Relaxed structures: Hf2Ta3Sb4

In Hf2Ta3Sb4, every Sb atom was replaced by As or Bi. Each began in the structure of Hf2Ta3Sb4, and the atoms and the lattice relaxed within its symmetry.

Hf2Ta3As4 (Cm), relaxed in PBEsol (VASP):
{"group": "Cm", "cell": {"a": 13.921, "b": 3.446, "c": 9.755, "beta": 132.59}, "sites": [["As", "2a", 0.0559, 0, 0.7616], ["As", "2a", 0.2329, 0.5, 0.6822], ["As", "2a", 0.2713, 0, 0.3221], ["As", "2a", 0.4395, 0.5, 0.23], ["Hf", "2a", 0.1278, 0.5, 0.337], ["Hf", "2a", 0.499, 0.5, 0.9974], ["Ta", "2a", 0.1886, 0.5, 0.0487], ["Ta", "2a", 0.3081, 0, 0.9497], ["Ta", "2a", 0.3768, 0, 0.6713]]}

Hf2Ta3Bi4 (Cm), relaxed in PBEsol (VASP):
{"group": "Cm", "cell": {"a": 14.906, "b": 3.656, "c": 10.515, "beta": 134.27}, "sites": [["Bi", "2a", 0.0494, 0, 0.7443], ["Bi", "2a", 0.2076, 0.5, 0.661], ["Bi", "2a", 0.2954, 0, 0.3412], ["Bi", "2a", 0.4466, 0.5, 0.2482], ["Hf", "2a", 0.1315, 0.5, 0.3221], ["Hf", "2a", 0.4983, 0.5, 0.9963], ["Ta", "2a", 0.1822, 0.5, 0.046], ["Ta", "2a", 0.3137, 0, 0.951], ["Ta", "2a", 0.3753, 0, 0.69]]}

Hf2Ta3Bi4 (Cm), held on the lattice of Hf2Ta3Sb4, relaxed in r2SCAN (VASP):
{"group": "Cm", "cell": {"a": 14.709, "b": 3.62, "c": 10.339, "beta": 133.44}, "sites": [["Bi", "2a", 0.0476, 0, 0.7379], ["Bi", "2a", 0.2111, 0.5, 0.6665], ["Bi", "2a", 0.2915, 0, 0.3357], ["Bi", "2a", 0.4489, 0.5, 0.2553], ["Hf", "2a", 0.1314, 0.5, 0.3253], ["Hf", "2a", 0.4982, 0.5, 0.9958], ["Ta", "2a", 0.1832, 0.5, 0.0414], ["Ta", "2a", 0.3136, 0, 0.9571], ["Ta", "2a", 0.3746, 0, 0.6851]]}

Hf2Ta3Bi4 (Cm), held on the lattice of Hf2Ta3Sb4, relaxed in PBEsol (VASP):
{"group": "Cm", "cell": {"a": 14.671, "b": 3.551, "c": 10.344, "beta": 134.07}, "sites": [["Bi", "2a", 0.0503, 0, 0.7441], ["Bi", "2a", 0.2017, 0.5, 0.6582], ["Bi", "2a", 0.2956, 0, 0.3398], ["Bi", "2a", 0.4532, 0.5, 0.2622], ["Hf", "2a", 0.0017, 0, 0.0036], ["Hf", "2a", 0.3658, 0, 0.6745], ["Ta", "2a", 0.1285, 0.5, 0.3156], ["Ta", "2a", 0.1865, 0.5, 0.0461], ["Ta", "2a", 0.3167, 0, 0.9559]]}
